Orthorhombic CuTaO3 from first principles

This crystal was modelled from LiTaO3 (R3c) by relaxing it anew from a structure of space group Cmcm, then replacing Li by Cu.

How was it computed?
Structure relaxed by PBE in our DFT code. Also run on that structure: the hybrid HSE06 (our DFT code) and PBE+U (GPAW; U = 5.0 eV on Cu 3d). Relaxed separately: the machine-learned potential MACE-MPA-0.

Computing times, on virtual CPUs of a shared Intel Xeon (Granite Rapids) server
Method | k-points | One run
PBE (our DFT code) | 5×5×5 | 41 s on 1 CPU
PBE+U (GPAW) | 5×5×5 | not given
r2SCAN+rVV10 (our DFT code) | 5×5×5 | 62 s on 1 CPU
HSE06 (our DFT code) | 3×3×3 | 3.9 min on 1 CPU
MACE-MPA-0 | n/a | under 1 s on 1 CPU
One run is the wall time to compute the 10-atom cell from scratch, at fixed geometry with those k-points, plus any analysis of its bands, orbitals and charges, which differs between methods.

The cell's proportions changed by 24% as it relaxed. Relaxed with PBE (VASP) in place of PBE (our DFT code), this cell has proportions that differ by 2%, so its geometry is uncertain.

Where are the atoms?
Orthorhombic, Cmcm (No. 63), with a = 8.041 Å, b = 7.530 Å, c = 5.502 Å
Cu 4b (0, 1/2, 0)
O 4c (0, 0.666, 1/4), 8e (0.155, 0, 0)
Ta 4c (0, 0.085, 3/4)

Ta has 5 O at 1.87 to 1.96 Å.

What is known of its stability?
At 0 K, PBE finds no imaginary vibration at the zone centre, though local-orbital PW91 in the program SIESTA finds almost no stiffness against one strain.

What does the calculation predict?
Property | Method and value
Band gap (eV) | PBE gives 1.61, HSE06 gives 3.01, PBE+U gives 2.03
Formation energy (eV/atom) | PBE gives −1.955, MACE-MPA-0 gives −2.104
Volume per atom (Å³) | PBE gives 16.66, MACE-MPA-0 gives 16.82
Bulk modulus (GPa) | PBE gives 50
Harmonic-mean electron mass (m_e) | PBE gives 1.143, PBE+U gives 0.990
Shear modulus (GPa) | PBE gives 15
Debye temperature from elasticity (K) | PBE gives 208
Highest TO phonon at Γ (cm⁻¹) | PBE gives 808, MACE-MPA-0 gives 781

In PBE the gap is nearly direct; the valence edge is mainly Cu d. r2SCAN+rVV10 in our DFT code disagrees on the harmonic-mean electron mass, giving 1.662 m_e.